CaGa2SiP4 (I-42m)

CaGa2SiP4 was derived from CaGa2SiN4 (I-42m) by replacing N by P.

Method
The geometry is from r2SCAN (our DFT code, 500 eV cutoff) under symmetry constraints. Single-point runs followed with the hybrid HSE06 (our DFT code). Values from PBEsol (our DFT code) follow a separate relaxation.

Computing times, on virtual CPUs of a shared AMD EPYC server
Method | k-points | One run
r2SCAN (our DFT code) | 7×7×7 | 67 s on 1 CPU
PBEsol (our DFT code) | 7×7×7 | 35 s on 1 CPU
r2SCAN+D4 (our DFT code) | 7×7×7 | 46 s on 1 CPU
OFR2 (VASP) | 7×7×7 | not given
HSE06 (our DFT code) | 4×4×4 | 76 s on 1 CPU
HISS+SOC (our DFT code) | 4×4×4 | 3.6 min on 4 CPUs
One run is the wall time to compute the 8-atom cell from scratch, at fixed geometry with those k-points, plus any analysis of its bands, orbitals and charges, which differs between methods.

A machine-learned potential finds that this structure, once disturbed, distorts and gains at least 9 meV per atom. The formation energy's elemental references include orthorhombic P.

Properties
Band gap (eV): r2SCAN gives 0.92, HSE06 gives 1.41, PBEsol gives 0.52
Formation energy (eV/atom): r2SCAN gives −0.509, PBEsol gives −0.401
Volume per atom (Å³): r2SCAN gives 22.06, PBEsol gives 21.79
Bulk modulus (GPa): PBEsol gives 68
Harmonic-mean electron mass (m_e): r2SCAN gives 0.142, PBEsol gives 0.115
Harmonic-mean hole mass (m_e): r2SCAN gives 0.51, PBEsol gives 0.44

In r2SCAN the gap is indirect; the valence edge is mainly P p; the conduction edge is mainly Ga s and P s.

Stability
At 0 K, r2SCAN finds no imaginary vibration at the zone centre, though the machine-learned potential SevenNet-0 finds almost no stiffness against one strain.

Structure
data_CaGa2SiP4
_symmetry_space_group_name_H-M 'I-42m'
_symmetry_Int_Tables_number 121
_cell_length_a 5.888
_cell_length_b 5.888
_cell_length_c 10.181
_cell_angle_alpha 90
_cell_angle_beta 90
_cell_angle_gamma 90
loop_
_atom_site_label
_atom_site_fract_x
_atom_site_fract_y
_atom_site_fract_z
P1 0.2854 0.2854 0.1315
Si1 0 0 0.5
Ca1 0 0 0
Ga1 0 0.5 0.25

Ca has 4 P at 2.73 Å; Ga has 4 P at 2.42 Å; Si has 4 P at 2.23 Å.